RbNaZnO2 (C2/m)

This crystal was built from RbLiZnO2 (C2/m) by replacing Li by Na.

The geometry is from r2SCAN (our DFT code, 500 eV cutoff) under symmetry constraints. Single-point runs followed with the hybrid HSE06 (our DFT code) and the hybrid PBE0 (our DFT code). Values from PBEsol (our DFT code) follow a separate relaxation.

Computing times, on virtual CPUs of a shared AMD EPYC server
Method | k-points | One run
r2SCAN (our DFT code) | 8×8×4 | 95 s on 1 CPU
PBEsol (our DFT code) | 8×8×4 | 55 s on 1 CPU
r2SCAN (our DFT code, second run) | 8×8×4 | 62 s on 1 CPU
HSE06 (our DFT code) | 5×5×2 | 52 s on 1 CPU
PBE0 (our DFT code) | 5×5×2 | 61 s on 1 CPU
One run is the wall time to compute the 10-atom cell from scratch, at fixed geometry with those k-points, plus any analysis of its bands, orbitals and charges, which differs between methods.

PBE0 is a global hybrid on PBE. PBE0 typically makes a semiconductor's gap 0.5 eV too wide.

Property | Method and value
Band gap (eV) | r2SCAN gives 2.14, HSE06 gives 3.15, PBEsol gives 1.54, PBE0 gives 3.85
Formation energy (eV/atom) | r2SCAN gives −1.440, PBEsol gives −1.304
Volume per atom (Å³) | r2SCAN gives 15.73, PBEsol gives 15.71
Mean static permittivity | r2SCAN gives 9.1, PBEsol gives 9.9
Bulk modulus (GPa) | PBEsol gives 45
Harmonic-mean electron mass (m_e) | r2SCAN gives 0.314, PBEsol gives 0.278
Mean electronic permittivity | r2SCAN gives 3.33, PBEsol gives 3.73

In r2SCAN the gap is direct; the valence edge is mainly O p; the conduction edge is mainly Rb s and O s. AK13 in the program VASP disagrees on the harmonic-mean electron mass, giving 0.499 m_e.

At 0 K, r2SCAN finds no imaginary vibration at the zone centre.

The crystal is monoclinic (C2/m). Its primitive cell in fractional coordinates:
a, b, c = 6.337, 6.337, 8.829 Å; α, β, γ = 122.28°, 122.28°, 32.25°
Na 0.3496 0.3496 0.5851
Na 0.6504 0.6504 0.4149
O 0.1479 0.1479 0.5615
O 0.8521 0.8521 0.4385
O 0.4339 0.4339 0.1939
O 0.5661 0.5661 0.8061
Zn 0.0488 0.0488 0.6759
Zn 0.9512 0.9512 0.3241
Rb 0.1744 0.1744 0.1161
Rb 0.8256 0.8256 0.8839

Rb has 5 O at 2.84 to 3.01 Å.